Relaxed structures: La2AuAl7

In La2AuAl7, one Al atom in 21 (site 5 of 5) was replaced by Zn, Sn or Tl. All runs used one cell of 30 atoms, in which the atoms and the lattice relaxed.

La2AuAl7 (C222), relaxed in PBEsol:
{"group": "C222", "cell": {"a": 6.084, "b": 6.096, "c": 11.034}, "sites": [["Al", "2b", 0, 0.5, 0], ["Al", "2c", 0, 0.5, 0.5], ["Al", "2d", 0, 0, 0.5], ["Al", "4k", 0.25, 0.25, 0.6393], ["Al", "4k", 0.25, 0.25, 0.8686], ["Au", "2a", 0, 0, 0], ["La", "4k", 0.25, 0.25, 0.2509]]}

Zn substituting for Al (site 5 of 5) in La2AuAl7 (C222), 1 in 21, relaxed in PBEsol:
30
Lattice="4.3018 4.3109 0 -4.2957 8.6158 0 0 0 10.9957" pbc="T T T"
Au 0.014 0.053 0.01
Au -0.012 4.256 0.01
Au 0.004 8.618 0.007
Al 2.152 4.31 1.42
Al -2.136 8.636 1.434
Al 2.144 8.6 1.434
La 0.005 6.459 2.746
La 0.003 10.776 2.746
La 0.001 2.154 2.804
Al 2.152 4.31 3.956
Al -2.137 8.607 3.966
Al 2.145 8.628 3.966
Al 0.002 4.339 5.502
Al -2.147 6.462 5.518
Al 2.123 6.466 5.495
Al 0.004 8.618 5.52
Al -2.115 10.769 5.495
Al 0.006 12.896 5.502
Al 0.001 2.154 6.987
Al 0 6.47 7.08
Al 0.008 10.766 7.08
La 2.152 4.31 8.221
La -2.144 4.315 8.252
La -2.149 8.609 8.252
Zn 0.001 2.154 9.387
Al 0.076 6.44 9.628
Al -0.068 10.795 9.628
Al 1.948 2.161 10.95
Al 2.356 6.459 10.95
Al -2.147 6.462 10.99

Sn substituting for Al (site 5 of 5) in La2AuAl7 (C222), 1 in 21, relaxed in PBEsol:
30
Lattice="4.3061 4.3316 0 -4.3273 8.6841 0 0 0 11.1018" pbc="T T T"
Au -0.025 4.594 0.086
Al 1.945 6.544 0.056
Al -1.973 10.81 0.056
Au -0.003 12.761 0.086
Al 2.15 4.335 1.453
Al -2.149 8.655 1.486
Al 2.121 8.7 1.486
La -0.004 2.169 2.75
La -0.017 6.512 2.829
La -0.012 10.842 2.829
Al -2.158 4.335 4.02
Al 2.15 4.335 3.985
Al -2.177 8.688 4.02
Al 2.125 2.18 5.532
Al 0.01 4.312 5.543
Al 4.289 4.358 5.543
Al -2.167 6.511 5.532
Al 2.174 6.49 5.532
Al -0.014 8.677 5.544
Al 0.003 6.498 7.038
Al -0.031 10.856 7.038
Al -0.004 2.169 7.082
La -2.156 4.35 8.274
La 2.15 4.335 8.32
La -2.178 8.673 8.274
Al -0.07 6.575 9.543
Al 0.042 10.779 9.543
Sn -0.004 2.169 9.761
Al -2.167 6.511 11.096
Au -0.014 8.677 11.089

Tl substituting for Al (site 5 of 5) in La2AuAl7 (C222), 1 in 21, relaxed in PBEsol:
30
Lattice="4.316 4.3507 0 -4.3255 8.7107 0 0 0 11.065" pbc="T T T"
Al 1.979 6.569 0.047
Al -1.991 10.846 0.047
Au -0.022 4.648 0.107
Au 0.009 12.767 0.107
Al 2.156 4.352 1.436
Al -2.143 8.688 1.475
Al 2.131 8.727 1.475
La -0.002 2.177 2.725
La -0.005 6.538 2.826
La -0.008 10.878 2.826
Al -2.155 4.353 4.012
Al 2.156 4.352 3.97
Al -2.173 8.712 4.012
Al 2.128 2.19 5.51
Al 0.017 4.326 5.527
Al 4.296 4.378 5.527
Al -2.164 6.532 5.517
Al 2.185 6.515 5.51
Al -0.006 8.708 5.531
Al 0.012 6.52 7.015
Al -0.025 10.895 7.015
Al -0.002 2.177 7.059
La -2.162 4.376 8.24
La -2.167 8.688 8.24
La 2.156 4.352 8.285
Al -0.056 6.599 9.519
Al 0.043 10.816 9.519
Tl -0.002 2.177 9.725
Au -0.006 8.708 11.048
Al -2.164 6.532 11.059
